Computed properties of ThCu2As2 (P-3m1)

This crystal was derived from ThCu2P2 (P-3m1) by replacing P by As.

VASP relaxed the cell in r2SCAN, with PBE PAW potentials (Cu, As, Th), a 500 eV cutoff, Gaussian smearing of 0.1 eV. That geometry also served for the hybrid HSE06 (VASP). A copy was also relaxed with PBEsol (VASP) and the machine-learned potential MACE-MPA-0.

Computing times, on virtual CPUs of a shared Intel Xeon server
Method | k-points | One run
r2SCAN (VASP) | 10×10×5 | 5.9 min on 2 CPUs
PBEsol (VASP) | 10×10×5 | 2 min on 1 CPU
TM (VASP) | 10×10×5 | 2.1 min on 4 CPUs
HSE06 (VASP) | 10×10×6 | 23 min on 16 CPUs
MACE-MPA-0 | n/a | under 1 s on 1 CPU
One run is the wall time to compute the 5-atom cell from scratch, at fixed geometry with those k-points, plus any analysis of its bands, orbitals and charges, which differs between methods. HSE06 (VASP) takes its exact exchange from every second k-point along each axis.

Spin-orbit coupling is left out of the properties listed below, though the crystal holds Th.

Band gap (eV): r2SCAN gives 0.23, HSE06 gives 0.33, PBEsol gives 0.00
Formation energy (eV/atom): r2SCAN gives −0.759, PBEsol gives −0.638, MACE-MPA-0 gives −0.618
Volume per atom (Å³): r2SCAN gives 19.82, PBEsol gives 19.26, MACE-MPA-0 gives 20.08

At 0 K, PBEsol finds it unstable against strain.

{"space_group": "P-3m1 (No. 164)", "abc_angstrom": [4.152, 4.152, 6.639], "angles": [90, 90, 120], "sites": [["As", "2d", 0.6667, 0.3333, 0.2667], ["Cu", "2d", 0.3333, 0.6667, 0.355], ["Th", "1a", 0, 0, 0]]}